Crystal record: Hf2LiGa (Fm-3m)

This crystal was derived from Hf2CuGa (Fm-3m) by replacing Cu by Li.

r2SCAN: meta-GGA DFT (our DFT code), gave the structure
PBEsol: plane-wave DFT (our DFT code), relaxed for itself

Computing times, on virtual CPUs of a shared AMD EPYC server
Method | k-points | One run
r2SCAN (our DFT code) | 11×11×11 | 24 s on 1 CPU
PBEsol (our DFT code) | 11×11×11 | 12 s on 1 CPU
r2SCAN+SOC (VASP) | 11×11×11 | not given
HSE06 (our DFT code) | 9×9×9 | 24 s on 6 CPUs
N12-SX (VASP) | 10×10×10 | not given
One run is the wall time to compute the 4-atom cell from scratch, at fixed geometry with those k-points, plus any analysis of its bands, orbitals and charges, which differs between methods. N12-SX (VASP) takes its exact exchange from every second k-point along each axis.

The plasma energy is the unscreened one, from the bands' slopes on the Fermi surface, which was sampled on a fine grid of its own, and not on the k-mesh. It is not the plasmon's energy, which is shifted by transitions between bands. Among metals that have been measured, Drude fits to optical data mostly come within 10% of such values for simple and noble metals. They are up to about 40% lower for transition metals and their compounds, and lower still for strongly correlated ones. Spin-orbit coupling can matter with Hf: in tests on metals with 5d elements, it lowered the plasma energy by 5% typically and 17% at most. The resistivity is only the part that phonons cause in a perfect, ordered crystal, by the Boltzmann equation with harmonic phonons and no thermal expansion. ABINIT's is scaled to our DFT code's PBEsol plasma energy. In tests, half of 74 compounds measured 1.1 to 2 times r2SCAN's value, or 1.2 to 2.1 times PBEsol's, in part from their defects. A quarter measured more, carbides often several times as much, and a few about a third less than was computed. Spin-orbit coupling is left out, and can matter with Hf: in tests with Ta, W, Re, Ir and Pt, leaving it out put the resistivity 4 to 36% low.

{"space_group": "Fm-3m (No. 225)", "abc_angstrom": [6.572, 6.572, 6.572], "angles": [90, 90, 90], "sites": [["Li", "4a", 0, 0, 0], ["Ga", "4b", 0, 0, 0.5], ["Hf", "8c", 0.25, 0.25, 0.25]]}

Method | Formation energy (eV/atom) | Volume per atom (Å³) | Resistivity from phonons at 300 K (mean over directions), in μΩ cm | Drude plasma energy (mean over directions), in eV
r2SCAN | −0.152 | 17.74 | 27.6 | 3.51
PBEsol | −0.144 | 17.36 | 26.3 | 3.45

It has no band gap in r2SCAN, and the states at the Fermi level are mainly Hf d. It has none in HSE06 or N12-SX either.

At 0 K, r2SCAN finds no imaginary vibration in a supercell of 256 atoms.